Relaxed structures: ScAl2N3

A uniaxial stress strained ScAl2N3 along [110]. Positive strain is tensile. Indices refer to the conventional cell of the ordered crystal (I-4m2). The atoms and the rest of the lattice relaxed, so that the only stress is the imposed one.

ScAl2N3 (I-4m2), -0.5% uniaxial strain along [110], relaxed in PBEsol (Quantum ESPRESSO):
{"group": "F222", "cell": {"a": 4.503, "b": 4.535, "c": 13.693}, "sites": [["Al", "8g", 0, 0, 0.1727], ["N", "4c", 0.25, 0.25, 0.25], ["N", "8h", 0.25, 0.25, 0.595], ["Sc", "4b", 0, 0, 0.5]]}

ScAl2N3 (I-4m2), -1% uniaxial strain along [110], relaxed in PBEsol (Quantum ESPRESSO):
{"group": "F222", "cell": {"a": 4.48, "b": 4.545, "c": 13.717}, "sites": [["Al", "8g", 0, 0, 0.1727], ["N", "4c", 0.25, 0.25, 0.25], ["N", "8h", 0.25, 0.25, 0.595], ["Sc", "4b", 0, 0, 0.5]]}

ScAl2N3 (I-4m2), -1.5% uniaxial strain along [110], relaxed in PBEsol (Quantum ESPRESSO):
{"group": "F222", "cell": {"a": 4.458, "b": 4.555, "c": 13.742}, "sites": [["Al", "8g", 0, 0, 0.1727], ["N", "4c", 0.25, 0.25, 0.25], ["N", "8h", 0.25, 0.25, 0.595], ["Sc", "4b", 0, 0, 0.5]]}

ScAl2N3 (I-4m2), -1.5% uniaxial strain along [110], other dimensions held, relaxed in PBEsol (Quantum ESPRESSO):
{"group": "F222", "cell": {"a": 4.458, "b": 4.525, "c": 13.669}, "sites": [["Al", "8g", 0, 0, 0.1727], ["N", "4c", 0.25, 0.25, 0.25], ["N", "8h", 0.25, 0.25, 0.5951], ["Sc", "4b", 0, 0, 0.5]]}
